Relaxed structures: H4NF

In H4NF, every N atom was replaced by P or As. Each began in the structure of H4NF, and the atoms and the lattice relaxed within its symmetry.

H4NF (P63mc), relaxed in PBEsol:
{"group": "P6_3mc", "cell": {"a": 4.399, "c": 7.146}, "sites": [["F", "2b", "1/3", "2/3", 0.9982], ["H", "2b", "1/3", "2/3", 0.2266], ["H", "6c", 0.0717, 0.5359, 0.4236], ["N", "2b", "1/3", "2/3", 0.3745]]}

H4PF (P63mc), relaxed in PBEsol:
{"group": "P6_3mc", "cell": {"a": 5.745, "c": 9.287}, "sites": [["F", "2b", "1/3", "2/3", 0.0396], ["H", "2b", "1/3", "2/3", 0.1459], ["H", "6c", 0.0849, 0.5424, 0.4403], ["P", "2b", "1/3", "2/3", 0.3637]]}

H4AsF (P63mc), relaxed in PBEsol (doubtful):
{"group": "P6_3mc", "cell": {"a": 6.026, "c": 9.547}, "sites": [["As", "2b", "1/3", "2/3", 0.3623], ["F", "2b", "1/3", "2/3", 0.036], ["H", "2b", "1/3", "2/3", 0.138], ["H", "6c", 0.0843, 0.5422, 0.4446]]}
